Trigonal ErNiO2 from first principles

ErNiO2 was modelled from GdNiO2 (C2/m) by replacing Gd by Er.

Structure relaxed by PBEsol in the program VASP. Relaxed separately: the machine-learned potential MACE-MPA-0.

Computing times, on virtual CPUs of a shared Intel Xeon server
Method | k-points | One run
PBEsol (VASP) | 12×12×12 | not given
HSE06 (VASP) | 7×7×7 | not given
MACE-MPA-0 | n/a | under 1 s on 1 CPU
PBEsol+DMFT (w2dynamics) | 16×16×16 | 7.6 min on 8 CPUs
One run is the wall time to compute the 4-atom cell from scratch, at fixed geometry with those k-points, plus any analysis of its bands, orbitals and charges, which differs between methods. DMFT's k-points and times are for primitive cells, which can have fewer atoms, and one run covers its bands and all the iterations of its loop.

PBEsol: Without U the 4f levels lie too near the Fermi level. The Fermi velocity is from interpolated bands, which at times puts it 10 to 20% too low. The density of states is a broadened average over interpolated bands, and can be 20% or more from the value at the Fermi level itself. Bulk ErNiO2 was computed with one antiparallel order, which can lower its symmetry. At its relaxed geometry under PBEsol, the parallel order ends about 50 meV per magnetic atom lower, so the moment, gap and stability given are not the ground state's. A review of the runs doubts the band gap from HSE06 (VASP), as the run may have ended in a false, metastable or unconverged electronic or spin state.

Trigonal, R-3m (No. 166, hexagonal axes), with a = 3.475 Å, c = 16.718 Å
O 6c (0, 0, 0.3938)
Ni 3b (0, 0, 1/2)
Er 3a (0, 0, 0)

Formation energy (eV/atom): PBEsol gives −2.104
Spin moment per atom (μB): PBEsol gives 0.51
Volume per atom (Å³): PBEsol gives 14.57, MACE-MPA-0 gives 15.92
Bulk modulus (GPa): MACE-MPA-0 gives 107
Density of states at E_F (states/eV per atom): PBEsol gives 2.89
Mean Fermi velocity (10⁵ m/s): PBEsol gives 0.7

It has no band gap in PBEsol, and the states at the Fermi level are mainly Er f and Ni d. With 15×15×15 k-points in place of 12×12×12, PBEsol gives a density of states at E_F of 1.94 states/eV per atom. Dynamical mean-field theory (PBEsol+DMFT in w2dynamics; U = 8.9 eV and J = 0.93 eV on Ni d; a static U of 8 eV on O p; no 4f states) describes the paramagnet at 600 K. Such results depend on U and J, and a gap is typically 0.6 eV off. The paramagnet is an insulator, whose states are 68% Ni d just below the gap and 95% just above. It has a gap of about 2.5 eV and unscreened d moments of up to 1.0 μB.

At 0 K, MACE-MPA-0 finds it unstable, with imaginary vibration in a supercell of 32 atoms (down to 76i cm⁻¹).